Relaxed structures: BAlSb2

Biaxial strain was applied to BAlSb2 in the (0001) plane. Positive strain is tensile. Indices refer to the conventional cell of the ordered crystal (R3m). On the cubic axes of the simpler crystal in which Al and B aren't told apart, (0001) is of the type {111}. The atoms and the rest of the lattice relaxed, so that the only stress is the imposed one.

BAlSb2 (R3m), -1% biaxial strain in the (0001) plane, relaxed in PBE:
{"group": "R3m", "cell": {"a": 4.007, "c": 20.498}, "sites": [["Al", "3a", 0, 0, 0.4981], ["B", "3a", 0, 0, 0.9986], ["Sb", "3a", 0, 0, 0.3667], ["Sb", "3a", 0, 0, 0.8866]]}

BAlSb2 (R3m), -0.5% biaxial strain in the (0001) plane, relaxed in PBE:
{"group": "R3m", "cell": {"a": 4.028, "c": 20.455}, "sites": [["Al", "3a", 0, 0, 0.4984], ["B", "3a", 0, 0, 0.9986], ["Sb", "3a", 0, 0, 0.3666], ["Sb", "3a", 0, 0, 0.8863]]}

BAlSb2 (R3m), +0.5% biaxial strain in the (0001) plane, relaxed in PBE:
{"group": "R3m", "cell": {"a": 4.068, "c": 20.374}, "sites": [["Al", "3a", 0, 0, 0.5011], ["B", "3a", 0, 0, 0.0013], ["Sb", "3a", 0, 0, 0.1141], ["Sb", "3a", 0, 0, 0.6334]]}

BAlSb2 (R3m), +1% biaxial strain in the (0001) plane, relaxed in PBE:
{"group": "R3m", "cell": {"a": 4.088, "c": 20.334}, "sites": [["Al", "3a", 0, 0, 0.5009], ["B", "3a", 0, 0, 0.0013], ["Sb", "3a", 0, 0, 0.1143], ["Sb", "3a", 0, 0, 0.6335]]}

BAlSb2 (R3m), +1% biaxial strain in the (0001) plane, other dimensions held, relaxed in PBE:
{"group": "R3m", "cell": {"a": 4.088, "c": 20.412}, "sites": [["Al", "3a", 0, 0, 0.5009], ["B", "3a", 0, 0, 0.0014], ["Sb", "3a", 0, 0, 0.1142], ["Sb", "3a", 0, 0, 0.6334]]}
